Crystal record: HfZrMoW3 (R3m)

This crystal was derived from HfZrW4 (F-43m) by replacing 25% of the W by Mo in an ordered pattern.

Method
The geometry is from PBE (VASP, 450 eV cutoff) under symmetry constraints. Values from the machine-learned potential SevenNet-0 follow a separate relaxation.

Computing times, on virtual CPUs of a shared server
Method | k-points | One run
PBE (VASP) | 9×9×9 | 3.7 min on 1 CPU
SevenNet-0 | n/a | under 1 s on 1 CPU
One run is the wall time to compute the 6-atom cell from scratch, at fixed geometry with those k-points, plus any analysis of its bands, orbitals and charges, which differs between methods.

The density of states is a broadened average over interpolated bands, and can be 20% or more from the value at the Fermi level itself.

Structure
The crystal is trigonal (R3m). Its primitive cell in POSCAR format:
HfZrMoW3
1.0
0 3.8221 3.8221
3.8044 0.0178 3.8044
3.8221 3.8221 0
Zr Hf Mo W
1 1 1 3
Direct
0 0 0
0.25 0.25 0.25
0.625 0.125 0.625
0.625 0.625 0.1251
0.625 0.625 0.625
0.1251 0.625 0.625

Properties
Property | Method and value
Formation energy (eV/atom) | PBE gives −0.156, SevenNet-0 gives −0.275
Volume per atom (Å³) | PBE gives 18.48, SevenNet-0 gives 18.59
Bulk modulus (GPa) | SevenNet-0 gives 212
Density of states within 0.4 eV of E_F (states/eV per atom) | PBE gives 0.50

It has no band gap in PBE.

Stability
At 0 K, SevenNet-0 finds no imaginary vibration in a supercell of 48 atoms.